Relaxed structures: LaLuY2O6

In LaLuY2O6, every Lu atom was replaced by Al, Sc or Ti. Each began in the structure of LaLuY2O6, and the atoms and the lattice relaxed within its symmetry.

LaTiY2O6 (P3m1), held on the lattice of LaLuY2O6, spin-polarized, relaxed in PBE (VASP):
{"group": "P3m1", "cell": {"a": 3.718, "c": 11.856}, "sites": [["La", "1a", 0, 0, 0.8738], ["O", "1a", 0, 0, 0.199], ["O", "1a", 0, 0, 0.656], ["O", "1b", "1/3", "2/3", 0.0203], ["O", "1b", "1/3", "2/3", 0.4828], ["O", "1c", "2/3", "1/3", 0.3404], ["O", "1c", "2/3", "1/3", 0.8105], ["Ti", "1a", 0, 0, 0.372], ["Y", "1c", "2/3", "1/3", 0.145], ["Y", "1c", "2/3", "1/3", 0.6002]]}
